Fe3Co4Sn2 (P-3m1)

Fe3Co4Sn2 was built from Fe3Co4Ge2 (P-3m1) by replacing Ge by Sn.

How was it computed?
PBEsol: plane-wave DFT (our DFT code), gave the structure
HSE06: hybrid DFT (our DFT code), relaxed for itself
SevenNet-l3i5: machine-learned potential, relaxed for itself
r2SCAN: meta-GGA DFT (GPAW), at the PBEsol geometry

Computing times, on virtual CPUs of a shared AMD EPYC server
Method | k-points | One run
PBEsol (our DFT code) | 9×9×4 | 99 s on 1 CPU
r2SCAN (GPAW) | 9×9×4 | not given
HISS (our DFT code) | 9×9×4 | 1.9 min on 12 CPUs
HSE06 (our DFT code) | 9×9×4 | 2.6 min on 16 CPUs
SevenNet-l3i5 | n/a | under 1 s on 1 CPU
PBEsol+DMFT (w2dynamics) | 12×12×6 | not given
One run is the wall time to compute the 9-atom cell from scratch, at fixed geometry with those k-points, plus any analysis of its bands, orbitals and charges, which differs between methods. DMFT's k-points and times are for primitive cells, which can have fewer atoms, and one run covers its bands and all the iterations of its loop.

HSE06 tends to make a metal's bands too wide and its moments too large, so a GGA is often nearer to measurement. The density of states is a broadened average over interpolated bands, and can be 20% or more from the value at the Fermi level itself. Bulk Fe3Co4Sn2 was computed with parallel spins. At its relaxed geometry under PBEsol, the lower of two antiparallel starts ends about 30 meV per magnetic atom higher, and no other order was tried.

Where are the atoms?
The crystal is trigonal (P-3m1). Its primitive cell in fractional coordinates:
a, b, c = 4.129, 4.129, 7.711 Å; α, β, γ = 90°, 90°, 120°
Fe 0 0 0
Fe 0.3333 0.6667 0.4395
Fe 0.6667 0.3333 0.5605
Co 0 0 0.3395
Co 0 0 0.6605
Co 0.3333 0.6667 0.1065
Co 0.6667 0.3333 0.8935
Sn 0.3333 0.6667 0.7758
Sn 0.6667 0.3333 0.2242

What does the calculation predict?
Formation energy (eV/atom): PBEsol gives 0.004, HSE06 gives −0.208, SevenNet-l3i5 gives −0.033
Spin moment per atom (μB): PBEsol gives 1.47, HSE06 gives 1.80, r2SCAN gives 1.60
Volume per atom (Å³): PBEsol gives 12.65, HSE06 gives 13.64, SevenNet-l3i5 gives 13.23
Density of states at E_F (states/eV per atom): PBEsol gives 0.83, HSE06 gives 0.20, r2SCAN gives 0.45

It has no band gap in PBEsol, and the states at the Fermi level are mainly Co d and Fe d. It has none in HISS or HSE06 either. LDA in the program VASP disagrees on the density of states at E_F, giving 1.22 states/eV per atom. Dynamical mean-field theory (PBEsol+DMFT in w2dynamics; U = 7.3 eV and J = 0.88 eV on Co d; U = 6.6 eV and J = 0.82 eV on Fe d) describes the paramagnet at 600 K. Such results depend on U and J. The paramagnet is a bad metal, in which d electrons of Fe scatter too strongly to form quasiparticles, so it has no mass enhancement. It has unscreened d moments of up to 2.6 μB.

What is known of its stability?
At 0 K, SevenNet-l3i5 finds almost no stiffness against one strain.